Relaxed structures from a DFT study of Si (Fd-3m) with Bi on 0.781% of the Si sites (3.9×10²⁰ cm⁻³); periodic array of neutral dopants, at the undoped r2SCAN lattice

They can include metastable forms, forms that only their symmetry keeps from distorting, and reference structures, such as a clean host or a free molecule. Many lattices were held, and may come from another functional.

A doped cell (1 Bi and 127 Si atoms), relaxed in r2SCAN on the undoped crystal's lattice:
128
Lattice="0 10.8887 10.8887 10.8887 0 10.8887 10.8887 10.8887 0" pbc="T T T"
Si 0.64 0.669 0.721
Si 3.415 3.443 0.721
Si 6.127 6.128 0.683
Si 8.844 8.845 0.683
Si 3.403 0.681 3.412
Si 0.681 3.403 3.407
Si 6.127 3.405 3.405
Si 3.409 6.125 3.403
Si 8.847 6.125 3.403
Si 6.127 8.845 3.4
Si 11.567 8.845 3.405
Si 8.847 11.563 3.403
Si 4.764 4.763 4.765
Si 7.486 7.486 4.764
Si 10.209 10.208 4.765
Si 12.929 12.932 4.768
Si 6.124 0.682 6.125
Si 3.404 3.402 6.125
Si 8.844 3.405 6.122
Si 0.681 6.121 6.125
Si 6.127 6.122 6.122
Si 11.567 6.128 6.122
Si 3.415 8.807 6.085
Si 8.85 8.845 6.122
Si 14.29 8.847 6.125
Si 6.165 11.557 6.085
Si 11.57 11.568 6.125
Si 8.851 14.291 6.125
Si 7.485 4.763 7.486
Si 4.762 7.475 7.488
Si 10.209 7.487 7.486
Si 7.497 10.21 7.488
Si 12.93 10.208 7.486
Si 10.212 12.932 7.484
Si 15.653 12.93 7.486
Si 12.929 15.649 7.484
Si 8.837 0.681 8.847
Si 6.124 3.402 8.846
Si 11.529 3.443 8.835
Si 3.403 6.115 8.847
Si 8.847 6.125 8.841
Si 14.291 6.135 8.847
Si 6.165 8.807 8.835
Si 11.57 8.847 8.846
Si 17.013 8.847 8.848
Bi 3.403 11.569 8.847
Si 8.857 11.569 8.847
Si 14.291 11.569 8.847
Si 11.57 14.291 8.848
Si 0.64 8.807 8.859
Si 6.165 14.332 8.859
Si 8.847 17.014 8.853
Si 10.19 4.782 10.214
Si 7.504 7.468 10.214
Si 12.929 7.49 10.21
Si 10.212 10.206 10.21
Si 15.653 10.208 10.208
Si 7.497 12.929 10.207
Si 12.93 12.93 10.208
Si 18.371 12.932 10.21
Si 15.654 15.649 10.21
Si 10.209 15.651 10.208
Si 12.932 18.364 10.207
Si 4.917 10.055 10.362
Si 8.843 3.403 11.569
Si 6.125 6.121 11.569
Si 11.569 6.129 11.569
Si 3.391 8.807 11.609
Si 8.851 8.847 11.569
Si 14.292 8.847 11.569
Si 6.165 11.581 11.609
Si 11.57 11.57 11.569
Si 17.013 11.568 11.569
Si 8.85 14.294 11.572
Si 14.29 14.291 11.569
Si 11.567 17.011 11.572
Si 12.925 4.782 12.948
Si 10.208 7.486 12.931
Si 15.653 7.487 12.929
Si 7.504 10.202 12.948
Si 12.929 10.206 12.926
Si 18.373 10.208 12.929
Si 4.762 12.929 12.941
Si 10.209 12.93 12.929
Si 15.654 12.932 12.926
Si 21.079 12.936 12.948
Si 7.486 15.652 12.93
Si 12.93 15.651 12.929
Si 18.375 15.653 12.931
Si 10.208 18.375 12.93
Si 15.658 18.357 12.948
Si 12.932 21.098 12.941
Si 8.847 6.125 14.291
Si 6.125 8.847 14.295
Si 11.569 8.847 14.288
Si 8.847 11.575 14.291
Si 14.291 11.569 14.282
Si 11.567 14.294 14.289
Si 17.013 14.291 14.288
Si 14.286 17.014 14.291
Si 12.925 7.468 15.634
Si 10.19 10.202 15.634
Si 15.651 10.21 15.642
Si 12.932 12.929 15.642
Si 18.393 12.936 15.634
Si 15.658 15.671 15.634
Si 7.485 12.93 15.654
Si 10.208 15.652 15.653
Si 21.096 15.653 15.652
Si 12.93 18.376 15.654
Si 18.375 18.374 15.652
Si 15.654 21.095 15.656
Si 8.843 8.847 17.014
Si 11.529 11.581 16.973
Si 14.279 14.332 16.973
Si 17.013 17.017 17.014
Si 12.777 10.055 18.221
Si 15.806 13.084 18.221
Si 10.197 12.929 18.376
Si 12.932 15.663 18.376
Si 18.393 15.671 18.369
Si 15.654 18.378 18.373
Si 21.079 18.357 18.369
Si 18.371 21.095 18.373
Si 15.651 15.663 21.095
Si 18.373 18.376 21.097
Si 21.086 21.098 21.095
Si 12.777 13.084 21.25
